Relaxed structures: Ta6NbWC4N4

A uniaxial stress strained Ta6NbWC4N4 along [010]. Positive strain is tensile. Indices refer to the conventional cell of the ordered crystal (Fmm2). The atoms and the rest of the lattice relaxed, so that the only stress is the imposed one.

Ta6NbWC4N4 (Fmm2), -1% uniaxial strain along [010], relaxed in r2SCAN:
{"group": "Fmm2", "cell": {"a": 5.75, "b": 5.892, "c": 20.647}, "sites": [["C", "8b", 0.25, 0.25, 0.4149], ["C", "8d", 0.2475, 0, 0.5436], ["N", "8b", 0.25, 0.25, 0.1688], ["N", "8d", 0.2464, 0, 0.7898], ["Nb", "4a", 0, 0, 0.3739], ["Ta", "4a", 0, 0, 0.1259], ["Ta", "4a", 0, 0, 0.6256], ["Ta", "8c", 0, 0.2462, 0.9998], ["Ta", "8c", 0, 0.2485, 0.7501], ["W", "4a", 0, 0, 0.8737]]}

Ta6NbWC4N4 (Fmm2), -1% uniaxial strain along [010], relaxed in PBEsol:
{"group": "Fmm2", "cell": {"a": 5.727, "b": 5.862, "c": 20.526}, "sites": [["C", "8b", 0.25, 0.25, 0.4147], ["C", "8d", 0.2478, 0, 0.5436], ["N", "8b", 0.25, 0.25, 0.1687], ["N", "8d", 0.2465, 0, 0.7901], ["Nb", "4a", 0, 0, 0.374], ["Ta", "4a", 0, 0, 0.1258], ["Ta", "4a", 0, 0, 0.6256], ["Ta", "8c", 0, 0.2473, 0.9997], ["Ta", "8c", 0, 0.2488, 0.7503], ["W", "4a", 0, 0, 0.8736]]}

Ta6NbWC4N4 (Fmm2), +1% uniaxial strain along [010], relaxed in r2SCAN:
{"group": "Fmm2", "cell": {"a": 5.735, "b": 6.011, "c": 20.514}, "sites": [["C", "8b", 0.25, 0.25, 0.4144], ["C", "8d", 0.2475, 0, 0.5433], ["N", "8b", 0.25, 0.25, 0.1687], ["N", "8d", 0.2464, 0, 0.7898], ["Nb", "4a", 0, 0, 0.3742], ["Ta", "4a", 0, 0, 0.126], ["Ta", "4a", 0, 0, 0.6258], ["Ta", "8c", 0, 0.2456, 0.0001], ["Ta", "8c", 0, 0.2483, 0.7504], ["W", "4a", 0, 0, 0.8738]]}

Ta6NbWC4N4 (Fmm2), +1% uniaxial strain along [010], relaxed in PBEsol:
{"group": "Fmm2", "cell": {"a": 5.712, "b": 5.981, "c": 20.386}, "sites": [["C", "8b", 0.25, 0.25, 0.4142], ["C", "8d", 0.2478, 0, 0.5433], ["N", "8b", 0.25, 0.25, 0.1687], ["N", "8d", 0.2465, 0, 0.79], ["Nb", "4a", 0, 0, 0.3744], ["Ta", "4a", 0, 0, 0.126], ["Ta", "4a", 0, 0, 0.6258], ["Ta", "8c", 0, 0.2469, 0.9999], ["Ta", "8c", 0, 0.2486, 0.7506], ["W", "4a", 0, 0, 0.8738]]}

Ta6NbWC4N4 (Fmm2), +2% uniaxial strain along [010], relaxed in r2SCAN:
{"group": "Fmm2", "cell": {"a": 5.728, "b": 6.071, "c": 20.445}, "sites": [["C", "8b", 0.25, 0.25, 0.4142], ["C", "8d", 0.2475, 0, 0.5432], ["N", "8b", 0.25, 0.25, 0.1687], ["N", "8d", 0.2464, 0, 0.7898], ["Nb", "4a", 0, 0, 0.3744], ["Ta", "4a", 0, 0, 0.1261], ["Ta", "4a", 0, 0, 0.6259], ["Ta", "8c", 0, 0.2453, 0.0002], ["Ta", "8c", 0, 0.2482, 0.7505], ["W", "4a", 0, 0, 0.8738]]}

Ta6NbWC4N4 (Fmm2), +2% uniaxial strain along [010], relaxed in PBEsol:
{"group": "Fmm2", "cell": {"a": 5.704, "b": 6.04, "c": 20.316}, "sites": [["C", "8b", 0.25, 0.25, 0.414], ["C", "8d", 0.2479, 0, 0.5431], ["N", "8b", 0.25, 0.25, 0.1686], ["N", "8d", 0.2464, 0, 0.79], ["Nb", "4a", 0, 0, 0.3746], ["Ta", "4a", 0, 0, 0.1261], ["Ta", "4a", 0, 0, 0.6259], ["Ta", "8c", 0, 0.2468, 0], ["Ta", "8c", 0, 0.2485, 0.7507], ["W", "4a", 0, 0, 0.8738]]}

Ta6NbWC4N4 (Fmm2), +2% uniaxial strain along [010], other dimensions held, relaxed in r2SCAN:
{"group": "Fmm2", "cell": {"a": 5.743, "b": 6.071, "c": 20.581}, "sites": [["C", "8b", 0.25, 0.25, 0.4143], ["C", "8d", 0.2475, 0, 0.5433], ["N", "8b", 0.25, 0.25, 0.1688], ["N", "8d", 0.2463, 0, 0.7897], ["Nb", "4a", 0, 0, 0.3743], ["Ta", "4a", 0, 0, 0.1261], ["Ta", "4a", 0, 0, 0.6258], ["Ta", "8c", 0, 0.2452, 0.0002], ["Ta", "8c", 0, 0.2482, 0.7504], ["W", "4a", 0, 0, 0.8738]]}

Ta6NbWC4N4 (Fmm2), +2% uniaxial strain along [010], other dimensions held, relaxed in PBEsol:
{"group": "Fmm2", "cell": {"a": 5.72, "b": 6.04, "c": 20.457}, "sites": [["C", "8b", 0.25, 0.25, 0.4141], ["C", "8d", 0.2479, 0, 0.5432], ["N", "8b", 0.25, 0.25, 0.1687], ["N", "8d", 0.2464, 0, 0.79], ["Nb", "4a", 0, 0, 0.3745], ["Ta", "4a", 0, 0, 0.1261], ["Ta", "4a", 0, 0, 0.6259], ["Ta", "8c", 0, 0.2467, 0], ["Ta", "8c", 0, 0.2485, 0.7506], ["W", "4a", 0, 0, 0.8738]]}
